Relaxed structures: HfZrS2Te2

One point defect at a time was put into a sheet of HfZrS2Te2: S vacancy; Zr vacancy; Te vacancy. The perfect cell has 36 atoms. Its lattice was held, and the atoms relaxed.

A sheet of HfZrS2Te2, relaxed in PBEsol:
36
Lattice="0 -12.9552 0 11.0542 6.4776 0 0 0 16.8323" pbc="T T F"
Te 1.842 -5.413 6.511
Te 5.527 -5.413 6.511
Te 9.212 -5.413 6.511
Te 1.842 1.065 6.511
Te 5.527 1.065 6.511
Te 9.212 1.065 6.511
S 0 -8.601 7.053
S 3.685 -8.601 7.053
S 7.369 -8.601 7.053
S 0 -2.123 7.053
S 3.685 -2.123 7.053
S 7.369 -2.123 7.053
Zr 1.842 -9.716 8.416
Hf 0 -6.478 8.416
Hf 3.685 -6.478 8.416
Hf 7.369 -6.478 8.416
Zr 1.842 -3.239 8.416
Zr 5.527 -3.239 8.416
Zr 9.212 -3.239 8.416
Hf 0 0 8.416
Hf 3.685 0 8.416
Hf 7.369 0 8.416
Zr 5.527 3.239 8.416
Zr 9.212 3.239 8.416
S 0 -10.832 9.779
S 0 -4.355 9.779
S 3.685 -4.355 9.779
S 7.369 -4.355 9.779
S 3.685 2.123 9.779
S 7.369 2.123 9.779
Te 1.842 -7.542 10.322
Te 5.527 -7.542 10.322
Te 9.212 -7.542 10.322
Te 1.842 -1.065 10.322
Te 5.527 -1.065 10.322
Te 9.212 -1.065 10.322

A neutral S vacancy in a sheet of HfZrS2Te2, 36-atom cell, relaxed in r2SCAN:
35
Lattice="0 -13.2133 0 11.4467 6.6066 0 0 0 16.8323" pbc="T T F"
Te 1.96 -12.056 6.535
Te 5.653 -5.573 6.5
Te 9.487 -5.449 6.535
Te 5.794 1.034 6.5
Te 1.821 -5.593 6.597
Te 9.626 1.013 6.597
S 7.646 -8.79 6.985
S 3.801 -2.183 6.985
S 0 -2.118 7.032
S 3.801 -8.848 7.126
S 7.646 -2.241 7.126
Hf 0 -13.153 8.342
Hf 7.539 -6.672 8.36
Hf 3.778 -6.639 8.42
Zr 5.614 -3.331 8.37
Zr 1.926 -3.175 8.374
Hf 3.907 -0.065 8.36
Hf 7.668 -0.032 8.42
Zr 5.832 3.276 8.37
Zr 9.521 3.432 8.374
Zr 2.235 -10.124 8.615
Zr 9.211 -3.517 8.615
Hf 0 -6.241 8.658
S 0 -10.899 9.572
S 3.771 -4.435 9.717
S 7.675 2.172 9.717
S 7.438 -4.527 9.851
S 0 -4.227 9.882
S 4.009 2.079 9.851
Te 1.856 -7.73 10.239
Te 9.544 -7.623 10.247
Te 9.59 -1.123 10.239
Te 1.903 -1.017 10.247
Te 5.722 -7.706 10.28
Te 5.724 -1.099 10.28

A neutral S vacancy in a sheet of HfZrS2Te2, 36-atom cell, relaxed in PBEsol:
35
Lattice="0 -12.9552 0 11.0542 6.4776 0 0 0 16.8323" pbc="T T F"
Te 1.884 -11.814 6.503
Te 5.451 -5.458 6.463
Te 9.17 -5.336 6.503
Te 5.603 1.02 6.463
Te 1.75 -5.455 6.564
Te 9.304 1.023 6.564
S 7.382 -8.611 6.938
S 3.672 -2.133 6.938
S 0 -2.07 6.993
S 3.655 -8.673 7.084
S 7.399 -2.196 7.084
Hf 0 -12.896 8.366
Hf 3.647 -6.516 8.415
Hf 7.295 -6.536 8.355
Zr 5.426 -3.27 8.356
Zr 1.855 -3.102 8.374
Hf 3.759 -0.059 8.355
Hf 7.408 -0.038 8.415
Zr 5.628 3.208 8.356
Zr 9.199 3.375 8.374
Zr 2.129 -9.93 8.606
Zr 8.925 -3.453 8.606
Hf 0 -6.122 8.659
S 0 -10.717 9.678
S 3.647 -4.353 9.748
S 7.407 2.124 9.748
S 7.186 -4.438 9.878
S 0 -4.136 9.913
S 3.868 2.04 9.878
Te 1.799 -7.589 10.282
Te 5.524 -7.567 10.298
Te 9.209 -7.492 10.29
Te 5.53 -1.089 10.298
Te 9.255 -1.111 10.282
Te 1.846 -1.014 10.29

A neutral Zr vacancy in a sheet of HfZrS2Te2, 36-atom cell, spin-polarized, relaxed in r2SCAN:
35
Lattice="0 -13.2133 0 11.4467 6.6066 0 0 0 16.8323" pbc="T T F"
Te 1.908 -5.47 6.429
Te 5.807 -5.482 6.466
Te 9.456 1.125 6.466
Te 9.577 -5.587 6.566
Te 5.686 1.019 6.566
Te 1.908 -11.987 6.828
S 3.972 -8.741 7.026
S 11.29 -2.134 7.026
S 7.667 -8.764 7.101
S 7.595 -2.157 7.101
S 0.015 -2.102 7.153
S 3.8 -2.102 7.153
Hf 3.844 -6.659 8.217
Hf 11.418 -0.053 8.217
Zr 5.66 -9.91 8.416
Hf 7.631 -6.607 8.416
Zr 1.908 -3.303 8.416
Zr 5.715 -3.303 8.416
Zr 9.603 -3.303 8.416
Hf 7.631 0 8.416
Zr 9.548 3.303 8.416
Hf 11.418 -6.554 8.616
Hf 3.844 0.053 8.616
S 0.015 -4.504 9.68
S 3.8 -4.504 9.68
S 7.595 -4.449 9.731
S 7.667 2.157 9.731
S 11.29 -4.473 9.807
S 3.972 2.134 9.807
Te 1.908 -7.833 10.005
Te 5.686 -7.626 10.266
Te 9.577 -1.019 10.266
Te 9.456 -7.731 10.367
Te 1.908 -1.137 10.404
Te 5.807 -1.125 10.367

A neutral Zr vacancy in a sheet of HfZrS2Te2, 36-atom cell, spin-polarized, relaxed in PBEsol (doubtful):
35
Lattice="0 -12.9552 0 11.0542 6.4776 0 0 0 16.8323" pbc="T T F"
Te 1.842 -5.353 6.414
Te 9.258 -5.463 6.531
Te 5.594 -5.383 6.455
Te 5.481 1.015 6.531
Te 9.145 1.095 6.455
Te 1.842 -11.661 6.782
S 3.865 -8.575 6.932
S 10.874 -2.098 6.932
S 7.401 -8.588 7.07
S 7.338 -2.11 7.07
S 0.013 -2.049 7.118
S 3.672 -2.049 7.118
Hf 0.014 -6.574 8.248
Hf 3.671 -6.574 8.248
Zr 5.453 -9.716 8.416
Hf 7.369 -6.478 8.416
Zr 1.842 -3.239 8.416
Zr 5.505 -3.239 8.416
Zr 9.286 -3.239 8.416
Hf 7.369 0 8.416
Zr 9.234 3.239 8.416
Hf 0.014 -12.859 8.585
Hf 3.671 0.096 8.585
S 0.013 -4.429 9.714
S 3.672 -4.429 9.714
S 7.338 -4.367 9.763
S 7.401 2.11 9.763
S 10.874 -4.38 9.901
S 3.865 2.098 9.901
Te 1.842 -7.771 10.051
Te 5.481 -7.493 10.301
Te 9.258 -1.015 10.301
Te 9.145 -7.572 10.377
Te 1.842 -1.124 10.418
Te 5.594 -1.095 10.377

A neutral Te vacancy in a sheet of HfZrS2Te2, 36-atom cell, relaxed in r2SCAN:
35
Lattice="0 -13.2133 0 11.4467 6.6066 0 0 0 16.8323" pbc="T T F"
Te 5.886 -5.431 6.432
Te 9.376 1.176 6.432
Te 1.908 -5.558 6.519
Te 1.908 0.896 6.457
Te 9.561 -5.524 6.579
Te 5.702 1.083 6.579
S 7.609 -8.758 7.123
S 3.827 -2.175 7.115
S 7.653 -2.152 7.123
S 11.436 4.432 7.115
S 0.114 -8.733 7.195
S 3.702 -8.733 7.195
Zr 1.908 -10.239 8.229
Hf 4.082 -6.45 8.158
Hf 11.181 0.156 8.158
Zr 1.908 -3.352 8.412
Zr 5.682 -9.888 8.465
Hf 7.723 -6.584 8.467
Zr 9.581 -3.282 8.465
Zr 5.789 -3.234 8.458
Hf 3.824 -0.089 8.486
Hf 7.54 0.022 8.467
Zr 9.474 3.373 8.458
Hf 11.438 6.518 8.486
S 0.067 -11.066 9.744
S 3.825 -4.514 9.688
S 3.749 2.148 9.744
S 11.437 2.093 9.688
S 7.686 -4.414 9.783
S 7.576 2.192 9.783
Te 5.609 -7.602 10.256
Te 1.908 -1.163 10.34
Te 9.653 -0.995 10.256
Te 9.518 -7.693 10.4
Te 5.744 -1.087 10.4

A neutral Te vacancy in a sheet of HfZrS2Te2, 36-atom cell, relaxed in PBEsol:
35
Lattice="0 -12.9552 0 11.0542 6.4776 0 0 0 16.8323" pbc="T T F"
Te 5.702 -5.288 6.419
Te 1.842 0.868 6.434
Te 9.037 1.19 6.419
Te 1.842 -5.426 6.478
Te 9.242 -5.405 6.557
Te 5.497 1.073 6.557
S 0.102 -8.563 7.117
S 3.583 -8.563 7.117
S 7.355 -8.582 7.089
S 3.699 -2.127 7.087
S 7.384 -2.104 7.089
S 11.04 4.351 7.087
Zr 1.842 -10.035 8.209
Hf 3.946 -6.333 8.151
Hf 10.793 0.144 8.151
Zr 1.842 -3.297 8.405
Zr 5.476 -9.683 8.458
Hf 7.471 -6.45 8.471
Zr 5.591 -3.174 8.48
Zr 9.263 -3.206 8.458
Hf 0.004 -0.09 8.503
Hf 3.68 -0.09 8.503
Hf 7.268 0.027 8.471
Zr 9.148 3.303 8.48
S 3.698 -4.443 9.724
S 11.041 2.034 9.724
S 0.074 -10.845 9.777
S 7.433 -4.331 9.825
S 3.611 2.11 9.777
S 7.306 2.147 9.825
Te 5.401 -7.467 10.278
Te 9.338 -0.99 10.278
Te 9.187 -7.558 10.438
Te 1.842 -1.175 10.379
Te 5.552 -1.081 10.438
